Relaxed structures: TaNb2CN2

In TaNb2CN2, one Nb atom in 16 (next to 3 C and 3 N) was replaced by Zr or W. All runs used one cell of 48 atoms, in which the atoms and the lattice relaxed.

Zr substituting for Nb (next to 3 C and 3 N) in TaNb2CN2 (P-6m2), 1 in 16, relaxed in r2SCAN:
{"group": "P3m1", "cell": {"a": 6.031, "c": 16.556}, "sites": [["C", "1b", "1/3", "2/3", 0.4161], ["C", "1b", "1/3", "2/3", 0.5832], ["C", "3d", 0.3324, 0.1662, 0.4159], ["C", "3d", 0.3387, 0.1693, 0.5822], ["N", "1b", "1/3", "2/3", 0.0831], ["N", "1b", "1/3", "2/3", 0.2491], ["N", "1b", "1/3", "2/3", 0.7507], ["N", "1b", "1/3", "2/3", 0.9172], ["N", "3d", 0.3327, 0.1664, 0.9175], ["N", "3d", 0.3333, 0.1666, 0.249], ["N", "3d", 0.3334, 0.1667, 0.0832], ["N", "3d", 0.3397, 0.1698, 0.7523], ["Nb", "1a", 0, 0, 0.337], ["Nb", "1c", "2/3", "1/3", 0.1683], ["Nb", "1c", "2/3", "1/3", 0.8327], ["Nb", "3d", 0.0001, 0.5, 0.3371], ["Nb", "3d", 0.1667, 0.3334, 0.1683], ["Nb", "3d", 0.1671, 0.3343, 0.8319], ["Nb", "3d", 0.5007, 0.0014, 0.6615], ["Ta", "1a", 0, 0, 0.0003], ["Ta", "1c", "2/3", "1/3", 0.4994], ["Ta", "3d", 0.1664, 0.3329, 0.5], ["Ta", "3d", 0.5, 0.0001, 0.0002], ["Zr", "1a", 0, 0, 0.6654]]}

Zr substituting for Nb (next to 3 C and 3 N) in TaNb2CN2 (P-6m2), 1 in 16, relaxed in PBEsol:
{"group": "P3m1", "cell": {"a": 6.004, "c": 16.389}, "sites": [["C", "1b", "1/3", "2/3", 0.4156], ["C", "1b", "1/3", "2/3", 0.5837], ["C", "3d", 0.3324, 0.1662, 0.4154], ["C", "3d", 0.3387, 0.1693, 0.5825], ["N", "1b", "1/3", "2/3", 0.0831], ["N", "1b", "1/3", "2/3", 0.2487], ["N", "1b", "1/3", "2/3", 0.7511], ["N", "1b", "1/3", "2/3", 0.9172], ["N", "3d", 0.3324, 0.1662, 0.9175], ["N", "3d", 0.3333, 0.1666, 0.2487], ["N", "3d", 0.3334, 0.1667, 0.0832], ["N", "3d", 0.34, 0.17, 0.7528], ["Nb", "1a", 0, 0, 0.3362], ["Nb", "1c", "2/3", "1/3", 0.168], ["Nb", "1c", "2/3", "1/3", 0.8332], ["Nb", "3d", 0.0001, 0.5001, 0.3362], ["Nb", "3d", 0.1667, 0.3334, 0.168], ["Nb", "3d", 0.1671, 0.3341, 0.8322], ["Nb", "3d", 0.5007, 0.0015, 0.6625], ["Ta", "1a", 0, 0, 0.0004], ["Ta", "1c", "2/3", "1/3", 0.4991], ["Ta", "3d", 0.1665, 0.3331, 0.4999], ["Ta", "3d", 0.5, 0, 0.0003], ["Zr", "1a", 0, 0, 0.6659]]}

W substituting for Nb (next to 3 C and 3 N) in TaNb2CN2 (P-6m2), 1 in 16, relaxed in r2SCAN:
{"group": "P3m1", "cell": {"a": 5.999, "c": 16.583}, "sites": [["C", "1b", "1/3", "2/3", 0.4164], ["C", "1b", "1/3", "2/3", 0.5837], ["C", "3d", 0.3286, 0.1643, 0.5848], ["C", "3d", 0.3342, 0.1671, 0.4165], ["N", "1b", "1/3", "2/3", 0.083], ["N", "1b", "1/3", "2/3", 0.249], ["N", "1b", "1/3", "2/3", 0.7511], ["N", "1b", "1/3", "2/3", 0.9171], ["N", "3d", 0.3266, 0.1633, 0.7497], ["N", "3d", 0.3333, 0.1666, 0.0829], ["N", "3d", 0.3333, 0.1667, 0.249], ["N", "3d", 0.334, 0.167, 0.9169], ["Nb", "1a", 0, 0, 0.3372], ["Nb", "1c", "2/3", "1/3", 0.1681], ["Nb", "1c", "2/3", "1/3", 0.8314], ["Nb", "3d", 0.0003, 0.5002, 0.3372], ["Nb", "3d", 0.0008, 0.5004, 0.6633], ["Nb", "3d", 0.1666, 0.3332, 0.8323], ["Nb", "3d", 0.1666, 0.3333, 0.1681], ["Ta", "1a", 0, 0, 0.9999], ["Ta", "1c", "2/3", "1/3", 0.4999], ["Ta", "3d", 0.1665, 0.333, 0.4995], ["Ta", "3d", 0.5, 0.0001, 0], ["W", "1a", 0, 0, 0.6624]]}

W substituting for Nb (next to 3 C and 3 N) in TaNb2CN2 (P-6m2), 1 in 16, relaxed in PBEsol:
{"group": "P3m1", "cell": {"a": 5.974, "c": 16.413}, "sites": [["C", "1b", "1/3", "2/3", 0.416], ["C", "1b", "1/3", "2/3", 0.5841], ["C", "3d", 0.3288, 0.1644, 0.5852], ["C", "3d", 0.3342, 0.1671, 0.4161], ["N", "1b", "1/3", "2/3", 0.083], ["N", "1b", "1/3", "2/3", 0.2486], ["N", "1b", "1/3", "2/3", 0.7514], ["N", "1b", "1/3", "2/3", 0.9171], ["N", "3d", 0.3267, 0.1633, 0.7502], ["N", "3d", 0.3332, 0.1666, 0.0829], ["N", "3d", 0.3333, 0.1667, 0.2486], ["N", "3d", 0.3342, 0.1671, 0.9168], ["Nb", "1a", 0, 0, 0.3364], ["Nb", "1c", "2/3", "1/3", 0.1678], ["Nb", "1c", "2/3", "1/3", 0.8315], ["Nb", "3d", 0.0002, 0.5001, 0.3364], ["Nb", "3d", 0.001, 0.5005, 0.6642], ["Nb", "3d", 0.1666, 0.3333, 0.1678], ["Nb", "3d", 0.1667, 0.3333, 0.8326], ["Ta", "1a", 0, 0, 0.9998], ["Ta", "1c", "2/3", "1/3", 0.5002], ["Ta", "3d", 0.1666, 0.3332, 0.4995], ["Ta", "3d", 0.5, 0.0001, 0], ["W", "1a", 0, 0, 0.6632]]}
